Relaxed structures: ZnS

Shear strain was applied to ZnS between [110] and [001]. The strain is the decrease of the right angle between them, in hundredths of a radian. Only the atoms relaxed in the strained cells.

ZnS (F-43m), +1.5% shear strain between [110] and [001], relaxed in PBEsol (VASP):
{"group": "Cm", "cell": {"a": 6.517, "b": 3.789, "c": 3.789, "beta": 124.69}, "sites": [["S", "2a", 0.25, 0, 0.7481], ["Zn", "2a", 0.5, 0.5, 0.0019]]}

ZnS (F-43m), +3% shear strain between [110] and [001], relaxed in PBEsol (VASP):
{"group": "Cm", "cell": {"a": 6.47, "b": 3.789, "c": 3.79, "beta": 124.11}, "sites": [["S", "2a", 0.2501, 0, 0.7462], ["Zn", "2a", 0.4999, 0.5, 0.0038]]}

ZnS (F-43m), +4.5% shear strain between [110] and [001], relaxed in PBEsol (VASP):
{"group": "Cm", "cell": {"a": 6.424, "b": 3.789, "c": 3.79, "beta": 123.54}, "sites": [["S", "2a", 0.2502, 0, 0.7443], ["Zn", "2a", 0.4998, 0.5, 0.0057]]}
